Relaxed structures: Na4SeSO8

A uniaxial stress strained Na4SeSO8 along [100]. Positive strain is tensile. Indices refer to the conventional cell of the ordered crystal (F222). The atoms and the rest of the lattice relaxed, so that the only stress is the imposed one.

Na4SeSO8 (F222), relaxed in r2SCAN+D3(BJ):
{"group": "F222", "cell": {"a": 5.947, "b": 9.816, "c": 12.347}, "sites": [["Na", "8f", 0, 0.1843, 0], ["Na", "8i", 0.25, 0.0659, 0.25], ["O", "16k", 0.1067, 0.1604, 0.8181], ["O", "16k", 0.1597, 0.1008, 0.4267], ["S", "4d", 0.25, 0.25, 0.75], ["Se", "4b", 0, 0, 0.5]]}

Na4SeSO8 (F222), -1.2% uniaxial strain along [100], relaxed in r2SCAN:
{"group": "F222", "cell": {"a": 5.912, "b": 9.956, "c": 12.447}, "sites": [["Na", "8f", 0, 0.186, 0], ["Na", "8i", 0.25, 0.0653, 0.25], ["O", "16k", 0.106, 0.1616, 0.8177], ["O", "16k", 0.1603, 0.0994, 0.427], ["S", "4d", 0.25, 0.25, 0.75], ["Se", "4b", 0, 0, 0.5]]}

Na4SeSO8 (F222), -1.2% uniaxial strain along [100], relaxed in PBEsol:
{"group": "F222", "cell": {"a": 5.938, "b": 10.024, "c": 12.503}, "sites": [["Na", "8f", 0, 0.1861, 0], ["Na", "8i", 0.25, 0.0649, 0.25], ["O", "16k", 0.1058, 0.1617, 0.8177], ["O", "16k", 0.1606, 0.0994, 0.4268], ["S", "4d", 0.25, 0.25, 0.75], ["Se", "4b", 0, 0, 0.5]]}

Na4SeSO8 (F222), -1.2% uniaxial strain along [100], relaxed in r2SCAN+D3(BJ):
{"group": "F222", "cell": {"a": 5.877, "b": 9.859, "c": 12.379}, "sites": [["Na", "8f", 0, 0.1853, 0], ["Na", "8i", 0.25, 0.0658, 0.25], ["O", "16k", 0.1053, 0.1608, 0.818], ["O", "16k", 0.1609, 0.1003, 0.4266], ["S", "4d", 0.25, 0.25, 0.75], ["Se", "4b", 0, 0, 0.5]]}

Na4SeSO8 (F222), -2.4% uniaxial strain along [100], relaxed in r2SCAN:
{"group": "F222", "cell": {"a": 5.84, "b": 10.003, "c": 12.479}, "sites": [["Na", "8f", 0, 0.1869, 0], ["Na", "8i", 0.25, 0.0653, 0.25], ["O", "16k", 0.1045, 0.162, 0.8176], ["O", "16k", 0.1616, 0.0989, 0.4269], ["S", "4d", 0.25, 0.25, 0.75], ["Se", "4b", 0, 0, 0.5]]}

Na4SeSO8 (F222), -2.4% uniaxial strain along [100], relaxed in PBEsol:
{"group": "F222", "cell": {"a": 5.866, "b": 10.07, "c": 12.537}, "sites": [["Na", "8f", 0, 0.1869, 0], ["Na", "8i", 0.25, 0.0651, 0.25], ["O", "16k", 0.1043, 0.1622, 0.8177], ["O", "16k", 0.1619, 0.0989, 0.4268], ["S", "4d", 0.25, 0.25, 0.75], ["Se", "4b", 0, 0, 0.5]]}

Na4SeSO8 (F222), -2.4% uniaxial strain along [100], relaxed in r2SCAN+D3(BJ):
{"group": "F222", "cell": {"a": 5.806, "b": 9.906, "c": 12.41}, "sites": [["Na", "8f", 0, 0.1864, 0], ["Na", "8i", 0.25, 0.0654, 0.25], ["O", "16k", 0.1039, 0.1612, 0.8179], ["O", "16k", 0.1621, 0.0998, 0.4265], ["S", "4d", 0.25, 0.25, 0.75], ["Se", "4b", 0, 0, 0.5]]}

Na4SeSO8 (F222), -3.6% uniaxial strain along [100], relaxed in r2SCAN:
{"group": "F222", "cell": {"a": 5.768, "b": 10.055, "c": 12.511}, "sites": [["Na", "8f", 0, 0.188, 0], ["Na", "8i", 0.25, 0.0651, 0.25], ["O", "16k", 0.103, 0.1625, 0.8175], ["O", "16k", 0.1629, 0.0984, 0.4268], ["S", "4d", 0.25, 0.25, 0.75], ["Se", "4b", 0, 0, 0.5]]}

Na4SeSO8 (F222), -3.6% uniaxial strain along [100], relaxed in PBEsol:
{"group": "F222", "cell": {"a": 5.794, "b": 10.122, "c": 12.569}, "sites": [["Na", "8f", 0, 0.1879, 0], ["Na", "8i", 0.25, 0.0651, 0.25], ["O", "16k", 0.1028, 0.1626, 0.8176], ["O", "16k", 0.1632, 0.0984, 0.4267], ["S", "4d", 0.25, 0.25, 0.75], ["Se", "4b", 0, 0, 0.5]]}

Na4SeSO8 (F222), -3.6% uniaxial strain along [100], relaxed in r2SCAN+D3(BJ):
{"group": "F222", "cell": {"a": 5.734, "b": 9.959, "c": 12.441}, "sites": [["Na", "8f", 0, 0.1877, 0], ["Na", "8i", 0.25, 0.0649, 0.25], ["O", "16k", 0.1025, 0.1617, 0.8179], ["O", "16k", 0.1634, 0.0993, 0.4264], ["S", "4d", 0.25, 0.25, 0.75], ["Se", "4b", 0, 0, 0.5]]}

Na4SeSO8 (F222), -3.6% uniaxial strain along [100], other dimensions held, relaxed in r2SCAN:
{"group": "F222", "cell": {"a": 5.768, "b": 9.915, "c": 12.418}, "sites": [["Na", "8f", 0, 0.1869, 0], ["Na", "8i", 0.25, 0.0652, 0.25], ["O", "16k", 0.1032, 0.1613, 0.8179], ["O", "16k", 0.1628, 0.0997, 0.4264], ["S", "4d", 0.25, 0.25, 0.75], ["Se", "4b", 0, 0, 0.5]]}

Na4SeSO8 (F222), -3.6% uniaxial strain along [100], other dimensions held, relaxed in PBEsol:
{"group": "F222", "cell": {"a": 5.794, "b": 9.986, "c": 12.468}, "sites": [["Na", "8f", 0, 0.1869, 0], ["Na", "8i", 0.25, 0.0651, 0.25], ["O", "16k", 0.103, 0.1614, 0.818], ["O", "16k", 0.1631, 0.0997, 0.4263], ["S", "4d", 0.25, 0.25, 0.75], ["Se", "4b", 0, 0, 0.5]]}

Na4SeSO8 (F222), -3.6% uniaxial strain along [100], other dimensions held, relaxed in r2SCAN+D3(BJ):
{"group": "F222", "cell": {"a": 5.734, "b": 9.817, "c": 12.344}, "sites": [["Na", "8f", 0, 0.1864, 0], ["Na", "8i", 0.25, 0.0653, 0.25], ["O", "16k", 0.1026, 0.1604, 0.8183], ["O", "16k", 0.1632, 0.1007, 0.426], ["S", "4d", 0.25, 0.25, 0.75], ["Se", "4b", 0, 0, 0.5]]}
